Crystal record: K4Na2Li2Te3Se (Fmm2)

K4Na2Li2Te3Se was built from K2NaLiTe2 (P-4m2) by replacing 25% of the Te by Se in an ordered pattern.

Our DFT code relaxed the cell in r2SCAN, with our DFT code's soft PAW datasets, plane waves to 500 eV, Gaussian smearing of 0.02 eV. That geometry also served for G0W0@r2SCAN (VASP). A copy was also relaxed with PBEsol (our DFT code).

Computing times, on virtual CPUs of a shared AMD EPYC server
Method | k-points | One run
r2SCAN (our DFT code) | 4×4×4 | 84 s on 1 CPU
PBEsol (our DFT code) | 4×4×4 | 82 s on 1 CPU
r2SCAN+D4 (our DFT code) | 4×4×4 | 40 s on 1 CPU
HSE06 (our DFT code) | 2×2×2 | 47 s on 1 CPU
G0W0@r2SCAN (VASP) | 2×2×2 | not given
evGW0@r2SCAN (VASP) | 2×2×2 | not given
One run is the wall time to compute the 12-atom cell from scratch, at fixed geometry with those k-points, plus any analysis of its bands, orbitals and charges, which differs between methods.

The G0W0@r2SCAN gap is rough, as its basis and k-mesh aren't fully converged. Spin-orbit coupling is left out of the properties listed below, though the crystal holds Te.

Orthorhombic, Fmm2 (No. 42), with a = 9.773 Å, b = 9.776 Å, c = 15.733 Å
Li 8d (0.241, 0, 0.2526)
Na 8c (0, 0.245, 0.2535)
K 4a (0, 0, 0.5718), 4a (0, 0, 0.0810), 8b (1/4, 1/4, 0.4192)
Se 4a (0, 0, 0.3500)
Te 4a (0, 0, 0.8598), 8b (1/4, 1/4, 0.1434)

Property | Method and value
Band gap (eV) | r2SCAN gives 2.79, G0W0@r2SCAN gives 3.91, PBEsol gives 2.17
Formation energy (eV/atom) | r2SCAN gives −1.239, PBEsol gives −1.030
Volume per atom (Å³) | r2SCAN gives 31.31, PBEsol gives 30.48
Mean static permittivity | r2SCAN gives 9.5, PBEsol gives 10.2
Bulk modulus (GPa) | PBEsol gives 20

In r2SCAN the gap is direct in this ordered cell; the valence edge is mainly Te p; the conduction edge is mainly K s and Te s. The self-consistent evGW0@r2SCAN in the program VASP gives a band gap of 3.94 eV. AK13 in the program VASP disagrees on the band gap, giving 5.38 eV.

At 0 K, r2SCAN finds no imaginary vibration at the zone centre. Its r2SCAN energy of mixing from K2NaLiTe2 and K2NaLiSe2 in the P-4m2 structure is +8 meV/atom.